Relaxed structures: BaCO3

Films of BaCO3 with (001) faces were cut to different thicknesses. Each has the bulk's composition, and bare surfaces. The in-plane lattice was held at the bulk's, and all atoms relaxed.

BaCO3 (Pnma), relaxed in LDA (GPAW):
{"group": "Pnma", "cell": {"a": 6.16, "b": 5.254, "c": 8.854}, "sites": [["Ba", "4c", 0.2461, 0.75, 0.4163], ["C", "4c", 0.086, 0.75, 0.7552], ["O", "4c", 0.0929, 0.75, 0.9004], ["O", "8d", 0.0863, 0.5379, 0.6825]]}

The (001) surface of BaCO3 (Pnma), 4.4 Å film, relaxed in LDA (GPAW):
10
Lattice="6.1608 0 0 0 5.2536 0 0 0 15.9577" pbc="T T F"
O 4.953 1.313 6.07
Ba 4.229 3.94 6.629
C 5.717 1.313 7.102
O 6.089 0.191 7.618
O 6.089 2.436 7.618
O 3.009 0.191 8.34
O 3.009 2.436 8.34
C 2.637 1.313 8.856
Ba 1.148 3.94 9.329
O 1.873 1.313 9.888

The (001) surface of BaCO3 (Pnma), 8.9 Å film, relaxed in LDA (GPAW):
20
Lattice="6.1608 0 0 0 5.2536 0 0 0 20.404" pbc="T T F"
O 5.399 1.313 6.587
Ba 4.509 3.94 6.703
O 2.605 0.191 7.506
O 2.605 2.435 7.506
C 5.592 1.313 7.845
C 2.549 1.313 8.122
O 5.655 0.201 8.505
O 5.655 2.426 8.505
O 2.419 1.313 9.415
Ba 1.497 3.94 9.511
Ba 4.664 1.313 10.893
O 3.742 3.94 10.989
O 0.505 2.827 11.899
O 0.505 5.053 11.899
C 3.612 3.94 12.282
C 0.569 3.94 12.559
O 3.556 2.818 12.898
O 3.556 5.062 12.898
Ba 1.652 1.313 13.701
O 0.762 3.94 13.817

The (001) surface of BaCO3 (Pnma), 13.3 Å film, relaxed in LDA (GPAW):
30
Lattice="6.1608 0 0 0 5.2536 0 0 0 24.8502" pbc="T T F"
O 5.422 1.313 6.625
Ba 4.54 3.94 6.711
O 2.618 0.191 7.47
O 2.618 2.436 7.47
C 5.595 1.313 7.886
C 2.577 1.313 8.088
O 5.65 0.2 8.547
O 5.65 2.427 8.547
O 2.475 1.313 9.383
Ba 1.522 3.94 9.494
Ba 4.663 1.313 10.938
O 3.696 3.94 11.066
O 0.534 2.826 11.855
O 0.534 5.054 11.855
C 3.626 3.94 12.352
C 0.546 3.94 12.498
O 3.615 2.826 12.995
O 3.615 5.054 12.995
O 0.616 3.94 13.784
Ba 1.582 1.313 13.912
Ba 4.602 3.94 15.356
O 5.556 1.313 15.468
O 2.57 0.2 16.303
O 2.57 2.427 16.303
C 5.657 1.313 16.763
C 2.515 1.313 16.964
O 5.698 0.191 17.38
O 5.698 2.436 17.38
Ba 1.46 3.94 18.139
O 2.342 1.313 18.225

The (001) surface of BaCO3 (Pnma), 17.8 Å film, relaxed in LDA (GPAW):
40
Lattice="6.1608 0 0 0 5.2536 0 0 0 29.2964" pbc="T T F"
O 5.423 1.313 6.633
Ba 4.54 3.94 6.716
O 2.616 0.191 7.473
O 2.616 2.436 7.473
C 5.592 1.313 7.894
C 2.575 1.313 8.09
O 5.645 0.2 8.555
O 5.645 2.427 8.555
O 2.473 1.313 9.385
Ba 1.52 3.94 9.498
Ba 4.652 1.313 10.946
O 3.683 3.94 11.088
O 0.525 2.826 11.85
O 0.525 5.054 11.85
C 3.623 3.94 12.375
C 0.527 3.94 12.494
O 3.616 2.826 13.018
O 3.616 5.055 13.018
O 0.58 3.94 13.78
Ba 1.571 1.313 13.908
Ba 4.59 3.94 15.388
O 5.581 1.313 15.516
O 2.544 0.199 16.279
O 2.544 2.428 16.279
C 5.634 1.313 16.802
C 2.538 1.313 16.922
O 5.636 0.199 17.446
O 5.636 2.428 17.446
O 2.477 1.313 18.208
Ba 1.508 3.94 18.35
Ba 4.641 1.313 19.798
O 3.687 3.94 19.911
O 0.516 2.827 20.741
O 0.516 5.054 20.741
C 3.586 3.94 21.206
C 0.569 3.94 21.402
O 3.545 2.818 21.824
O 3.545 5.063 21.824
Ba 1.62 1.313 22.58
O 0.738 3.94 22.664
